Cubic ZnCo2Se4 from first principles

ZnCo2Se4 was modelled from ZnMn2Se4 (Fd-3m) by replacing Mn by Co.

The geometry is from PBE (VASP, 500 eV cutoff) under symmetry constraints. Single-point runs followed with LDA (GPAW). Values from the machine-learned potential MACE-MPA-0 follow a separate relaxation.

Computing times, on virtual CPUs of a shared server
Method | k-points | One run
PBE (VASP) | 5×5×5 | not given
LDA (GPAW) | 5×5×5 | 12 min on 2 CPUs
MACE-MPA-0 | n/a | under 1 s on 1 CPU
One run is the wall time to compute the 14-atom cell from scratch, at fixed geometry with those k-points, plus any analysis of its bands, orbitals and charges, which differs between methods.

The properties listed below are for a state with no moment on Co.

The crystal is cubic (Fd-3m). Its primitive cell in POSCAR format:
ZnCo2Se4
1.0
-3.6044 -3.6044 5.0975
-3.6044 3.6044 5.0975
-7.2089 0 0
Co Zn Se
4 2 8
Direct
0.125 0.625 0.625
0.625 0.125 0.625
0.625 0.625 0.125
0.625 0.625 0.625
0.25 0.25 0.25
0 0 0
0.8278 0.3907 0.3907
0.3907 0.8278 0.3907
0.3907 0.3907 0.8278
0.3907 0.3907 0.3907
0.4222 0.8593 0.8593
0.8593 0.4222 0.8593
0.8593 0.8593 0.4222
0.8593 0.8593 0.8593

Zn has 4 Se at 2.49 Å; Co has 6 Se at 2.40 Å.

Property | Method and value
Band gap (eV) | LDA gives 0.06
Formation energy (eV/atom) | PBE gives −0.379, MACE-MPA-0 gives −0.393
Volume per atom (Å³) | PBE gives 18.92, MACE-MPA-0 gives 19.09
Bulk modulus (GPa) | MACE-MPA-0 gives 87

At 0 K, MACE-MPA-0 finds no imaginary vibration at the zone centre.